Mg5Pt6In (Immm)

The starting structure is a calculated one from the Alexandria database (agm006071742).

The geometry is from r2SCAN (VASP, 450 eV cutoff) under symmetry constraints. Values from PBEsol (VASP), the machine-learned potential SevenNet-l3i5 and optPBE-vdW (VASP) follow a separate relaxation.

Computing times, on virtual CPUs of a shared Intel Xeon server
Method | k-points | One run
r2SCAN (VASP) | 8×8×8 | 5.9 min on 4 CPUs
PBEsol (VASP) | 8×8×8 | 3.7 min on 2 CPUs
optPBE-vdW (VASP) | 8×8×8 | 2.6 min on 4 CPUs
r2SCAN+rVV10 (VASP) | 8×8×8 | 7.1 min on 4 CPUs
SevenNet-l3i5 | n/a | under 1 s on 1 CPU
One run is the wall time to compute the 12-atom cell from scratch, at fixed geometry with those k-points, plus any analysis of its bands, orbitals and charges, which differs between methods.

optPBE-vdW is a nonlocal van der Waals functional whose exchange was fitted to molecular dimers. The density of states is a broadened average over interpolated bands, and can be 20% or more from the value at the Fermi level itself.

The crystal is orthorhombic (Immm). Its primitive cell in fractional coordinates:
a, b, c = 4.208, 7.13, 7.552 Å; α, β, γ = 118.17°, 106.18°, 90°
Mg 0 0 0
Mg 0.6679 0.6679 0.3358
Mg 0.3321 0.3321 0.6642
Mg 0.3328 0.8328 0.6657
Mg 0.6672 0.1672 0.3343
In 0 0.5 0
Pt 0.5 0.7561 0
Pt 0.5 0.2439 0
Pt 0.8318 0.0791 0.6636
Pt 0.1682 0.9209 0.3364
Pt 0.8318 0.5846 0.6636
Pt 0.1682 0.4154 0.3364

At 0 K, PBEsol finds no imaginary vibration at the zone centre.

Property | Method and value
Formation energy (eV/atom) | r2SCAN gives −0.876, PBEsol gives −0.783, SevenNet-l3i5 gives −0.830, optPBE-vdW gives −0.836
Volume per atom (Å³) | r2SCAN gives 15.79, PBEsol gives 15.66, SevenNet-l3i5 gives 16.22, optPBE-vdW gives 16.36
Bulk modulus (GPa) | PBEsol gives 145, SevenNet-l3i5 gives 136
Density of states within 0.4 eV of E_F (states/eV per atom) | r2SCAN gives 0.21, PBEsol gives 0.22, optPBE-vdW gives 0.25
Shear modulus (GPa) | PBEsol gives 71, SevenNet-l3i5 gives 43
Debye temperature from elasticity (K) | PBEsol gives 317, SevenNet-l3i5 gives 251
Highest phonon at Γ (cm⁻¹) | PBEsol gives 334, SevenNet-l3i5 gives 296

It has no band gap in r2SCAN, and the states at the Fermi level are mainly Pt d and Pt p.